Cubic ZrGa3C from first principles

This crystal was derived from ZrRu3C (Pm-3m) by replacing Ru by Re, then replacing Re by Ga.

Method
We optimised the atoms and lattice with plane-wave PBE in our DFT code, keeping the symmetry. For comparison we relaxed it with the machine-learned potential PET-MAD-S 1.6.

Computing times, on virtual CPUs of a shared Intel Xeon (Granite Rapids) server
Method | k-points | One run
PBE (our DFT code) | 9×9×9 | 13 s on 1 CPU
r2SCAN (VASP) | 9×9×9 | not given
PET-MAD-S 1.6 | n/a | 1 s on 1 CPU
One run is the wall time to compute the 5-atom cell from scratch, at fixed geometry with those k-points, plus any analysis of its bands, orbitals and charges, which differs between methods.

A machine-learned potential finds that this structure, once disturbed, distorts and gains at least 547 meV per atom. The density of states is a broadened average over interpolated bands, and can be 20% or more from the value at the Fermi level itself. The formation energy's elemental references include diamond-cubic C.

Structure
data_ZrGa3C
_symmetry_space_group_name_H-M 'Pm-3m'
_symmetry_Int_Tables_number 221
_cell_length_a 4.338
_cell_length_b 4.338
_cell_length_c 4.338
_cell_angle_alpha 90
_cell_angle_beta 90
_cell_angle_gamma 90
loop_
_atom_site_label
_atom_site_fract_x
_atom_site_fract_y
_atom_site_fract_z
C1 0.5 0.5 0.5
Zr1 0 0 0
Ga1 0 0.5 0.5

Properties
Property | Method and value
Formation energy (eV/atom) | PBE gives 0.593, PET-MAD-S 1.6 gives 0.592
Volume per atom (Å³) | PBE gives 16.32, PET-MAD-S 1.6 gives 15.40
Density of states at E_F (states/eV per atom) | PBE gives 0.69
Highest phonon at Γ (cm⁻¹) | PBE gives 311, PET-MAD-S 1.6 gives 366

It has no band gap in PBE.

Stability
At 0 K, PBE finds it unstable against strain. In PBE it is unstable against its elements.